Relaxed structures: CsRbAuF6

Biaxial strain was applied to CsRbAuF6 in the (010) plane. Positive strain is tensile. Indices refer to the conventional cell of the ordered crystal (Cm). On the hexagonal axes of the simpler crystal in which Rb and Cs aren't told apart, (010) is of the type {11-20}. The atoms and the rest of the lattice relaxed, so that the only stress is the imposed one.

CsRbAuF6 (Cm), relaxed in PBEsol (doubtful: two programs disagree under PBEsol):
{"group": "Cm", "cell": {"a": 10.894, "b": 6.022, "c": 4.967, "beta": 90.71}, "sites": [["Au", "2a", 0.1721, 0.5, 0.2953], ["Cs", "2a", 0, 0, 0.0027], ["F", "2a", 0.3447, 0.5, 0.5127], ["F", "2a", 0.4966, 0, 0.0832], ["F", "4b", 0.1009, 0.2672, 0.5155], ["F", "4b", 0.2444, 0.2657, 0.0786], ["Rb", "2a", 0.3472, 0, 0.563]]}

CsRbAuF6 (Cm), relaxed in HSE06:
{"group": "Cm", "cell": {"a": 11.064, "b": 6.122, "c": 5.079, "beta": 90.74}, "sites": [["Au", "2a", 0.1721, 0.5, 0.2969], ["Cs", "2a", 0.4996, 0.5, 0.9981], ["F", "2a", 0.3421, 0.5, 0.5088], ["F", "2a", 0.4998, 0, 0.0886], ["F", "4b", 0.1037, 0.273, 0.5126], ["F", "4b", 0.2415, 0.2721, 0.0836], ["Rb", "2a", 0.3473, 0, 0.5605]]}

CsRbAuF6 (Cm), +1% biaxial strain in the (010) plane, relaxed in r2SCAN (doubtful: two programs disagree under PBEsol):
{"group": "Cm", "cell": {"a": 11.054, "b": 5.993, "c": 4.966, "beta": 90.01}, "sites": [["Au", "2a", 0.1724, 0.5, 0.7063], ["Cs", "2a", 0.0002, 0, 0.0001], ["F", "2a", 0.3416, 0.5, 0.4885], ["F", "2a", 0.4991, 0, 0.9144], ["F", "4b", 0.1019, 0.2667, 0.4839], ["F", "4b", 0.2444, 0.2649, 0.9249], ["Rb", "2a", 0.3454, 0, 0.428]]}

CsRbAuF6 (Cm), +1% biaxial strain in the (010) plane, relaxed in PBEsol (doubtful: two programs disagree under PBEsol):
{"group": "Cm", "cell": {"a": 11.003, "b": 5.983, "c": 5.016, "beta": 90.71}, "sites": [["Au", "2a", 0.1722, 0.5, 0.2964], ["Cs", "2a", 0.4991, 0.5, 0.0016], ["F", "2a", 0.3436, 0.5, 0.5112], ["F", "2a", 0.4982, 0, 0.0864], ["F", "4b", 0.1016, 0.266, 0.5148], ["F", "4b", 0.2437, 0.2647, 0.081], ["Rb", "2a", 0.3473, 0, 0.5578]]}

CsRbAuF6 (Cm), +1% biaxial strain in the (010) plane, relaxed in HSE06:
{"group": "Cm", "cell": {"a": 11.173, "b": 6.082, "c": 5.135, "beta": 90.77}, "sites": [["Au", "2a", 0.1722, 0.5, 0.2985], ["Cs", "2a", 0.4987, 0.5, 0.9962], ["F", "2a", 0.0015, 0.5, 0.0924], ["F", "2a", 0.341, 0.5, 0.5077], ["F", "4b", 0.1045, 0.2718, 0.5123], ["F", "4b", 0.2408, 0.271, 0.0869], ["Rb", "2a", 0.3471, 0, 0.5519]]}

CsRbAuF6 (Cm), +2% biaxial strain in the (010) plane, relaxed in r2SCAN (doubtful: two programs disagree under PBEsol):
{"group": "Cm", "cell": {"a": 11.164, "b": 5.954, "c": 5.015, "beta": 90.01}, "sites": [["Au", "2a", 0.1725, 0.5, 0.7054], ["Cs", "2a", 0.4993, 0.5, 0.0016], ["F", "2a", 0.0006, 0.5, 0.9109], ["F", "2a", 0.3407, 0.5, 0.4905], ["F", "4b", 0.1028, 0.2655, 0.4846], ["F", "4b", 0.2437, 0.2639, 0.9228], ["Rb", "2a", 0.3452, 0, 0.4317]]}

CsRbAuF6 (Cm), +2% biaxial strain in the (010) plane, relaxed in PBEsol (doubtful: two programs disagree under PBEsol):
{"group": "Cm", "cell": {"a": 11.112, "b": 5.949, "c": 5.066, "beta": 90.71}, "sites": [["Au", "2a", 0.1723, 0.5, 0.2978], ["Cs", "2a", 0.4983, 0.5, 0.0003], ["F", "2a", 0.3426, 0.5, 0.5098], ["F", "2a", 0.4998, 0, 0.09], ["F", "4b", 0.1024, 0.2649, 0.5144], ["F", "4b", 0.243, 0.2639, 0.0837], ["Rb", "2a", 0.3472, 0, 0.551]]}

CsRbAuF6 (Cm), +2% biaxial strain in the (010) plane, relaxed in HSE06:
{"group": "Cm", "cell": {"a": 11.284, "b": 6.048, "c": 5.185, "beta": 90.77}, "sites": [["Au", "2a", 0.1723, 0.5, 0.3003], ["Cs", "2a", 0.498, 0.5, 0.9941], ["F", "2a", 0.0032, 0.5, 0.0965], ["F", "2a", 0.3401, 0.5, 0.5065], ["F", "4b", 0.1054, 0.2707, 0.5123], ["F", "4b", 0.2401, 0.2701, 0.0899], ["Rb", "2a", 0.3467, 0, 0.5431]]}

CsRbAuF6 (Cm), +3% biaxial strain in the (010) plane, relaxed in r2SCAN (doubtful: two programs disagree under PBEsol):
{"group": "Cm", "cell": {"a": 11.273, "b": 5.92, "c": 5.064, "beta": 90.01}, "sites": [["Au", "2a", 0.1727, 0.5, 0.7043], ["Cs", "2a", 0.4985, 0.5, 0.0031], ["F", "2a", 0.0021, 0.5, 0.9068], ["F", "2a", 0.3398, 0.5, 0.4925], ["F", "4b", 0.1038, 0.2643, 0.485], ["F", "4b", 0.2429, 0.263, 0.9206], ["Rb", "2a", 0.3448, 0, 0.4369]]}

CsRbAuF6 (Cm), +3% biaxial strain in the (010) plane, relaxed in PBEsol (doubtful: two programs disagree under PBEsol):
{"group": "Cm", "cell": {"a": 11.221, "b": 5.919, "c": 5.116, "beta": 90.71}, "sites": [["Au", "2a", 0.1724, 0.5, 0.2994], ["Cs", "2a", 0.4977, 0.5, 0.9988], ["F", "2a", 0.0014, 0.5, 0.094], ["F", "2a", 0.3417, 0.5, 0.5083], ["F", "4b", 0.1033, 0.2639, 0.5142], ["F", "4b", 0.2423, 0.2631, 0.0865], ["Rb", "2a", 0.3469, 0, 0.5431]]}

CsRbAuF6 (Cm), +3% biaxial strain in the (010) plane, relaxed in HSE06:
{"group": "Cm", "cell": {"a": 11.394, "b": 6.019, "c": 5.236, "beta": 90.77}, "sites": [["Au", "2a", 0.1724, 0.5, 0.3022], ["Cs", "2a", 0.4975, 0.5, 0.9916], ["F", "2a", 0.0047, 0.5, 0.101], ["F", "2a", 0.3391, 0.5, 0.5052], ["F", "4b", 0.1064, 0.2698, 0.5127], ["F", "4b", 0.2392, 0.2693, 0.0929], ["Rb", "2a", 0.346, 0, 0.5339]]}

CsRbAuF6 (Cm), +3% biaxial strain in the (010) plane, other dimensions held, relaxed in r2SCAN (doubtful: two programs disagree under PBEsol):
{"group": "Cm", "cell": {"a": 11.273, "b": 6.035, "c": 5.064, "beta": 90.01}, "sites": [["Au", "2a", 0.1725, 0.5, 0.7036], ["Cs", "2a", 0.4992, 0.5, 0.0013], ["F", "2a", 0.0022, 0.5, 0.908], ["F", "2a", 0.3398, 0.5, 0.4919], ["F", "4b", 0.1032, 0.268, 0.4856], ["F", "4b", 0.2428, 0.2668, 0.9188], ["Rb", "2a", 0.3455, 0, 0.4414]]}

CsRbAuF6 (Cm), +3% biaxial strain in the (010) plane, other dimensions held, relaxed in PBEsol (doubtful: two programs disagree under PBEsol):
{"group": "Cm", "cell": {"a": 11.221, "b": 6.022, "c": 5.116, "beta": 90.71}, "sites": [["Au", "2a", 0.1722, 0.5, 0.3001], ["Cs", "2a", 0.498, 0.5, 0.001], ["F", "2a", 0.0016, 0.5, 0.093], ["F", "2a", 0.3417, 0.5, 0.5088], ["F", "4b", 0.1028, 0.2672, 0.5136], ["F", "4b", 0.2423, 0.2664, 0.0883], ["Rb", "2a", 0.3474, 0, 0.5385]]}

CsRbAuF6 (Cm), +3% biaxial strain in the (010) plane, other dimensions held, relaxed in HSE06:
{"group": "Cm", "cell": {"a": 11.394, "b": 6.12, "c": 5.236, "beta": 90.77}, "sites": [["Au", "2a", 0.1724, 0.5, 0.3029], ["Cs", "2a", 0.4978, 0.5, 0.9933], ["F", "2a", 0.0048, 0.5, 0.1009], ["F", "2a", 0.3393, 0.5, 0.5053], ["F", "4b", 0.1062, 0.273, 0.5126], ["F", "4b", 0.2392, 0.2725, 0.0943], ["Rb", "2a", 0.3462, 0, 0.529]]}
